Relaxed structures: Ga4AlSb5

One point defect at a time was put into Ga4AlSb5: Sb-on-Ga antisite (site 3 of 4); Sb vacancy (site 3 of 5); Sb vacancy (site 5 of 5). The perfect cell has 30 atoms. Its lattice was held, and the atoms relaxed.

Ga4AlSb5 (Cm), relaxed in PBE (VASP):
{"group": "Cm", "cell": {"a": 7.62, "b": 4.4, "c": 18.112, "beta": 98.06}, "sites": [["Al", "2a", 0.0999, 0.5, 0.7999], ["Ga", "2a", 0.2, 0, 0.5997], ["Ga", "2a", 0.3, 0.5, 0.3999], ["Ga", "2a", 0.4001, 0, 0.2], ["Ga", "2a", 0.5, 0.5, 0.0003], ["Sb", "2a", 0.0499, 0.5, 0.6496], ["Sb", "2a", 0.15, 0, 0.45], ["Sb", "2a", 0.25, 0.5, 0.2502], ["Sb", "2a", 0.35, 0, 0.0503], ["Sb", "2a", 0.4499, 0.5, 0.85]]}

A neutral Sb-on-Ga antisite (site 3 of 4) in Ga4AlSb5 (Cm), 30-atom cell, spin-polarized, relaxed in PBE (VASP):
30
Lattice="6.5993 -3.8101 0 6.5993 3.8101 0 -2.1998 1.27 17.9332" pbc="T T T"
Ga 4.391 0.001 0.002
Ga 8.794 0.006 0.002
Sb 0.007 -0.004 2.656
Sb 4.399 -0.004 2.69
Sb 8.803 0.002 2.69
Al 6.601 -1.282 3.543
Al 4.411 2.545 3.543
Al 2.191 -1.265 3.555
Sb 2.186 -1.262 6.239
Sb 6.601 -1.283 6.237
Sb 4.411 2.545 6.237
Ga 4.382 -2.53 7.086
Ga 6.599 1.25 7.094
Ga 2.217 1.28 7.094
Sb 4.205 -2.428 9.763
Sb 6.597 1.046 9.771
Sb 2.393 1.384 9.771
Sb -0.004 0.002 10.764
Ga 4.394 -0.001 10.822
Ga 8.798 0.005 10.822
Sb 4.401 -0.005 13.498
Sb 8.804 0.001 13.498
Sb 0.004 -0.002 13.72
Ga 2.233 -1.289 14.415
Ga 6.603 -1.23 14.408
Ga 4.367 2.517 14.408
Sb 2.203 -1.272 17.086
Sb 6.6 -1.255 17.077
Sb 4.387 2.532 17.077
Ga -2.196 1.268 17.911

A neutral Sb vacancy (site 3 of 5) in Ga4AlSb5 (Cm), 30-atom cell, spin-polarized, relaxed in PBE (VASP):
29
Lattice="6.5993 -3.8101 0 6.5993 3.8101 0 -2.1998 1.27 17.9332" pbc="T T T"
Sb -0.034 0.031 2.722
Sb 4.356 0.014 2.722
Sb 8.778 0.012 2.699
Al 6.57 -1.23 3.618
Al 8.75 2.545 3.618
Al 4.375 2.554 3.625
Sb 6.553 -1.279 6.347
Sb 2.184 -1.226 6.347
Sb 4.313 2.59 6.359
Ga 6.543 1.303 7.035
Ga 4.35 -2.51 7.332
Ga 2.149 1.297 7.332
Sb 4.519 -2.384 9.986
Sb 2.124 1.088 9.986
Ga 4.837 0.464 10.57
Ga 6.416 3.199 10.57
Ga 9.04 -0.139 10.785
Sb 4.429 0.025 13.325
Sb 6.592 3.772 13.325
Sb 8.818 -0.011 13.472
Ga 6.572 -1.291 14.267
Ga 2.204 -1.237 14.267
Ga 4.456 2.508 14.359
Sb 6.577 -1.274 16.996
Sb 2.192 -1.249 16.996
Sb 4.379 2.552 17.06
Ga 4.378 -2.517 17.93
Ga 2.169 1.277 17.93
Ga 6.594 1.273 17.904

A neutral Sb vacancy (site 5 of 5) in Ga4AlSb5 (Cm), 30-atom cell, spin-polarized, relaxed in PBE (VASP):
29
Lattice="6.5993 -3.8101 0 6.5993 3.8101 0 -2.1998 1.27 17.9332" pbc="T T T"
Ga 6.426 -3.71 0.57
Sb 8.786 -0.151 2.658
Sb 4.524 0.087 2.658
Al 6.506 -1.749 3.33
Al 4.768 2.861 3.33
Al 2.532 -1.462 3.64
Sb 6.625 -1.361 6.096
Sb 4.491 2.563 6.096
Sb 2.241 -1.294 6.289
Ga 6.605 1.205 7.067
Ga 2.259 1.297 7.067
Ga 4.482 -2.588 7.177
Sb 2.209 1.288 9.804
Sb 6.589 1.253 9.804
Sb 4.395 -2.538 9.885
Ga 0.013 -0.007 10.739
Ga 4.391 0.022 10.773
Ga 8.775 -0.003 10.773
Sb -0.033 0.019 13.472
Sb 4.356 0.048 13.498
Sb 8.736 0.013 13.498
Ga 2.177 -1.257 14.396
Ga 6.512 -1.268 14.433
Ga 4.354 2.615 14.433
Sb 2.155 -1.244 17.114
Sb 6.411 -1.264 17.163
Sb 4.301 2.7 17.163
Ga 2.098 1.325 17.899
Ga 6.501 1.331 17.899
